Relaxed structures: Bi2SbTe3

One point defect at a time was put into Bi2SbTe3: Te-on-Sb antisite (3-fold site); Te vacancy (site 3 of 6); Te vacancy (site 4 of 6). The perfect cell has 36 atoms. Its lattice was held, and the atoms relaxed.

A neutral Te-on-Sb antisite (3-fold site) in Bi2SbTe3 (P3m1), 36-atom cell, relaxed in PBE+D3(BJ) (VASP):
{"group": "P31m", "cell": {"a": 7.591, "c": 23.673}, "sites": [["Bi", "1a", 0, 0, 0.2875], ["Bi", "2b", "1/3", "2/3", 0.289], ["Bi", "3c", 0, 0.3331, 0.7071], ["Bi", "3c", 0, 0.3441, 0.4632], ["Bi", "3c", 0, 0.6666, 0.878], ["Sb", "2b", "1/3", "2/3", 0.5352], ["Sb", "3c", 0, 0.6669, 0.1252], ["Te", "1a", 0, 0, 0.056], ["Te", "1a", 0, 0, 0.5286], ["Te", "1a", 0, 0, 0.7923], ["Te", "2b", "1/3", "2/3", 0.0564], ["Te", "2b", "1/3", "2/3", 0.7921], ["Te", "3c", 0, 0.3337, 0.9518], ["Te", "3c", 0, 0.334, 0.2073], ["Te", "3c", 0, 0.665, 0.6328], ["Te", "3c", 0, 0.6671, 0.3649]]}

A neutral Te vacancy (site 3 of 6) in Bi2SbTe3 (P3m1), 36-atom cell, relaxed in PBE+D3(BJ) (VASP):
{"group": "P31m", "cell": {"a": 7.591, "c": 23.673}, "sites": [["Bi", "1a", 0, 0, 0.8704], ["Bi", "2b", "1/3", "2/3", 0.8752], ["Bi", "3c", 0, 0.3341, 0.2914], ["Bi", "3c", 0, 0.6632, 0.471], ["Bi", "3c", 0, 0.7038, 0.7017], ["Sb", "1a", 0, 0, 0.1251], ["Sb", "2b", "1/3", "2/3", 0.1248], ["Sb", "3c", 0, 0.3318, 0.5398], ["Te", "1a", 0, 0, 0.3648], ["Te", "2b", "1/3", "2/3", 0.3671], ["Te", "2b", "1/3", "2/3", 0.6353], ["Te", "3c", 0, 0.3331, 0.0546], ["Te", "3c", 0, 0.3436, 0.7879], ["Te", "3c", 0, 0.6671, 0.2064], ["Te", "3c", 0, 0.6686, 0.9481]]}

A neutral Te vacancy (site 4 of 6) in Bi2SbTe3 (P3m1), 36-atom cell, relaxed in PBE+D3(BJ) (VASP):
{"group": "P31m", "cell": {"a": 7.591, "c": 23.673}, "sites": [["Bi", "1a", 0, 0, 0.876], ["Bi", "2b", "1/3", "2/3", 0.8767], ["Bi", "3c", 0, 0.2977, 0.2936], ["Bi", "3c", 0, 0.6663, 0.7047], ["Bi", "3c", 0, 0.6687, 0.4633], ["Sb", "1a", 0, 0, 0.1307], ["Sb", "2b", "1/3", "2/3", 0.1261], ["Sb", "3c", 0, 0.3376, 0.5319], ["Te", "1a", 0, 0, 0.632], ["Te", "2b", "1/3", "2/3", 0.3619], ["Te", "2b", "1/3", "2/3", 0.6302], ["Te", "3c", 0, 0.3326, 0.0574], ["Te", "3c", 0, 0.3334, 0.7914], ["Te", "3c", 0, 0.6574, 0.2091], ["Te", "3c", 0, 0.6675, 0.9509]]}
